Relaxed structures: Ti3Pd5

The amount of As in Ti3Pd5 was varied, by putting it in place of one Ti atom (next to 10 Pd and 4 Ti) in cells of 32 and 16 atoms. In each cell the atoms and the lattice relaxed.

Ti3Pd5 (P4/mmm), relaxed in optPBE-vdW (VASP):
{"group": "P4/mmm", "cell": {"a": 3.31, "c": 11.534}, "sites": [["Pd", "1b", 0, 0, 0.5], ["Pd", "2g", 0, 0, 0.2581], ["Pd", "2h", 0.5, 0.5, 0.1194], ["Ti", "1a", 0, 0, 0], ["Ti", "2h", 0.5, 0.5, 0.3633]]}

As substituting for Ti (next to 10 Pd and 4 Ti) in Ti3Pd5 (P4/mmm), 8.33% As, relaxed in r2SCAN (VASP):
{"group": "I4/mmm", "cell": {"a": 6.539, "c": 23.038}, "sites": [["As", "2a", 0, 0, 0], ["Pd", "4d", 0, 0.5, 0.25], ["Pd", "4e", 0, 0, 0.1322], ["Pd", "4e", 0, 0, 0.2511], ["Pd", "4e", 0, 0, 0.3727], ["Pd", "8g", 0, 0.5, 0.1293], ["Pd", "16m", 0.2496, 0.2496, 0.0598], ["Ti", "2b", 0, 0, 0.5], ["Ti", "4c", 0, 0.5, 0], ["Ti", "16m", 0.2485, 0.2485, 0.318]]}

As substituting for Ti (next to 10 Pd and 4 Ti) in Ti3Pd5 (P4/mmm), 8.33% As, relaxed in PBEsol (VASP):
{"group": "I4/mmm", "cell": {"a": 6.502, "c": 22.737}, "sites": [["As", "2a", 0, 0, 0], ["Pd", "4d", 0, 0.5, 0.25], ["Pd", "4e", 0, 0, 0.1321], ["Pd", "4e", 0, 0, 0.2512], ["Pd", "4e", 0, 0, 0.373], ["Pd", "8g", 0, 0.5, 0.129], ["Pd", "16m", 0.2493, 0.2493, 0.0602], ["Ti", "2b", 0, 0, 0.5], ["Ti", "4c", 0, 0.5, 0], ["Ti", "16m", 0.2485, 0.2485, 0.3181]]}

As substituting for Ti (next to 10 Pd and 4 Ti) in Ti3Pd5 (P4/mmm), 8.33% As, relaxed in optPBE-vdW (VASP):
{"group": "I4/mmm", "cell": {"a": 6.612, "c": 23.163}, "sites": [["As", "2a", 0, 0, 0], ["Pd", "4d", 0, 0.5, 0.25], ["Pd", "4e", 0, 0, 0.1314], ["Pd", "4e", 0, 0, 0.2505], ["Pd", "4e", 0, 0, 0.3711], ["Pd", "8g", 0, 0.5, 0.1295], ["Pd", "16m", 0.2472, 0.2472, 0.4399], ["Ti", "2b", 0, 0, 0.5], ["Ti", "4c", 0, 0.5, 0], ["Ti", "16m", 0.249, 0.249, 0.3178]]}

As substituting for Ti (next to 10 Pd and 4 Ti) in Ti3Pd5 (P4/mmm), 16.7% As, relaxed in r2SCAN (VASP):
{"group": "I4/mmm", "cell": {"a": 4.615, "c": 23.104}, "sites": [["As", "2a", 0, 0, 0], ["Pd", "4e", 0, 0, 0.1305], ["Pd", "4e", 0, 0, 0.2496], ["Pd", "4e", 0, 0, 0.3705], ["Pd", "8g", 0, 0.5, 0.0602], ["Ti", "2b", 0, 0, 0.5], ["Ti", "8g", 0, 0.5, 0.1815]]}

As substituting for Ti (next to 10 Pd and 4 Ti) in Ti3Pd5 (P4/mmm), 16.7% As, relaxed in PBEsol (VASP):
{"group": "I4/mmm", "cell": {"a": 4.588, "c": 22.808}, "sites": [["As", "2a", 0, 0, 0], ["Pd", "4e", 0, 0, 0.1304], ["Pd", "4e", 0, 0, 0.2497], ["Pd", "4e", 0, 0, 0.3708], ["Pd", "8g", 0, 0.5, 0.0606], ["Ti", "2b", 0, 0, 0.5], ["Ti", "8g", 0, 0.5, 0.1814]]}

As substituting for Ti (next to 10 Pd and 4 Ti) in Ti3Pd5 (P4/mmm), 16.7% As, relaxed in optPBE-vdW (VASP):
{"group": "I4/mmm", "cell": {"a": 4.666, "c": 23.252}, "sites": [["As", "2a", 0, 0, 0], ["Pd", "4e", 0, 0, 0.131], ["Pd", "4e", 0, 0, 0.2498], ["Pd", "4e", 0, 0, 0.3704], ["Pd", "8g", 0, 0.5, 0.0607], ["Ti", "2b", 0, 0, 0.5], ["Ti", "8g", 0, 0.5, 0.1816]]}
